Relaxed structures: SnGeSiN4

Films of SnGeSiN4 were cut with (010) or (100) faces. Each has the bulk's composition, and bare surfaces. Indices refer to the conventional cell of the ordered crystal (P21/m). The in-plane lattice was held at the bulk's, and all atoms relaxed.

The (010) surface of SnGeSiN4 (P21/m), 7.8 Å film, relaxed in PBEsol:
35
Lattice="8.1978 0 0 -3.8597 7.1109 0 0 0 19.2454" pbc="T T F"
N 5.552 4.694 6.218
N 0.271 4.905 6.225
Sn 0.009 2.84 6.433
N 5.631 0.17 6.508
N 1.85 2.213 6.604
Ge -1.317 5.733 6.661
Si 1.646 5.701 6.881
Sn 4.501 4.205 7.892
Ge 5.62 1.165 8.01
N -1.261 2.493 8.002
Si 2.494 1.57 8.057
N 4.103 2.219 8.058
N 2.556 4.968 8.125
N -1.24 6.922 8.051
N 5.731 0.19 9.623
N 1.741 1.92 9.623
Sn -0.077 2.849 9.623
N 0.223 4.896 9.623
N 5.363 4.902 9.623
Si 1.856 5.549 9.623
Ge -1.325 5.924 9.623
N 2.556 4.968 11.121
Ge 5.62 1.165 11.236
Si 2.494 1.57 11.188
N 4.103 2.219 11.187
N -1.261 2.493 11.243
N -1.24 6.922 11.194
Sn 4.501 4.205 11.353
Si 1.646 5.701 12.364
N 1.85 2.213 12.641
Ge -1.317 5.733 12.585
N 5.631 0.17 12.738
Sn 0.009 2.84 12.813
N 5.552 4.694 13.027
N 0.271 4.905 13.021

The (100) surface of SnGeSiN4 (P21/m), 14.2 Å film, relaxed in PBEsol:
28
Lattice="8.1978 0 0 0 3.1227 0 0 0 25.8818" pbc="T T F"
Sn 4.209 2.342 6.889
N 8.081 0.781 7.082
N 2.203 2.342 7.112
Si 1.469 0.781 7.649
N 5.155 0.781 7.654
Ge 6.872 0.781 8.395
N 1.717 0.781 9.402
N 6.846 2.342 9.394
Ge 1.664 2.342 10.424
Si 6.81 2.342 11.126
N 6.072 0.781 11.582
N 0.268 2.342 11.625
N 3.094 2.342 11.588
Sn 4.126 0.781 12.271
Sn 0.691 2.342 13.611
N 1.722 0.781 14.293
N 4.549 0.781 14.256
N 6.942 2.342 14.3
Si 6.204 0.781 14.756
Ge 3.152 0.781 15.457
N 6.169 0.781 16.487
N 3.1 2.342 16.48
Ge 6.142 2.342 17.487
Si 3.347 2.342 18.233
N 7.86 2.342 18.228
N 2.613 0.781 18.77
N 4.933 2.342 18.8
Sn 0.608 0.781 18.992
